Relaxed structures: Sr2CaFeO4

In Sr2CaFeO4, every Sr atom was replaced by Ba or Pb. Each began in the structure of Sr2CaFeO4, and the atoms and the lattice relaxed within its symmetry.

Ba2CaFeO4 (Pmmm), held on the lattice of Sr2CaFeO4, spin-polarized, relaxed in PBEsol (VASP):
{"group": "Pmmm", "cell": {"a": 3.414, "b": 4.252, "c": 8.17}, "sites": [["Ba", "2t", 0.5, 0.5, 0.263], ["Ca", "1a", 0, 0, 0], ["Fe", "1c", 0, 0, 0.5], ["O", "1e", 0, 0.5, 0], ["O", "1g", 0, 0.5, 0.5], ["O", "2q", 0, 0, 0.2768]]}
